Relaxed structures: MnVO4

Films of MnVO4 with (100) faces were cut to different thicknesses. Each has the bulk's composition, and bare surfaces. Indices refer to the conventional cell of the ordered crystal (Cmmm). On the tetragonal axes of the simpler crystal in which V and Mn aren't told apart, (100) is of the type {110}. The in-plane lattice was held at the bulk's, and all atoms relaxed.

The (100) surface of MnVO4 (Cmmm), 6.4 Å film, spin-polarized, relaxed in PBE (Quantum ESPRESSO):
12
Lattice="2.8644 0 0 0 6.4378 0 0 0 18.6917" pbc="T T F"
O 1.432 3.219 6.387
Mn 0 3.219 7.488
O 0 1.213 7.594
O 0 5.224 7.594
V 1.432 0 8.025
O 1.432 3.219 8.932
O 1.432 0 9.759
V 1.432 3.219 10.666
O 0 2.005 11.098
O 0 4.432 11.098
Mn 0 0 11.204
O 1.432 0 12.305

The (100) surface of MnVO4 (Cmmm), 9.5 Å film, spin-polarized, relaxed in PBE (Quantum ESPRESSO):
18
Lattice="2.8644 0 0 0 6.4378 0 0 0 21.8689" pbc="T T F"
O 1.432 3.219 6.517
O 0 1.221 7.524
O 0 5.217 7.524
Mn 0 3.219 7.631
V 1.432 0 7.867
O 1.432 3.219 9.029
O 1.432 0 9.588
Mn 0 0 10.934
O 0 1.942 10.934
V 1.432 3.219 10.934
O 0 4.495 10.934
O 1.432 0 12.281
O 1.432 3.219 12.84
V 1.432 0 14.002
Mn 0 3.219 14.238
O 0 1.221 14.345
O 0 5.217 14.345
O 1.432 3.219 15.352

The (100) surface of MnVO4 (Cmmm), 12.7 Å film, spin-polarized, relaxed in PBE (Quantum ESPRESSO):
24
Lattice="2.8644 0 0 0 6.4378 0 0 0 25.0462" pbc="T T F"
O 1.432 3.219 6.396
O 0 1.216 7.526
Mn 0 3.219 7.504
O 0 5.222 7.526
V 1.432 0 7.927
O 1.432 3.219 8.914
O 1.432 0 9.661
V 1.432 3.219 10.718
O 0 1.957 10.892
O 0 4.481 10.892
Mn 0 0 11.058
O 1.432 0 12.243
O 1.432 3.219 12.803
Mn 0 3.219 13.988
O 0 1.262 14.154
O 0 5.176 14.154
V 1.432 0 14.328
O 1.432 3.219 15.385
O 1.432 0 16.132
V 1.432 3.219 17.119
Mn 0 0 17.543
O 0 2.003 17.52
O 0 4.435 17.52
O 1.432 0 18.65
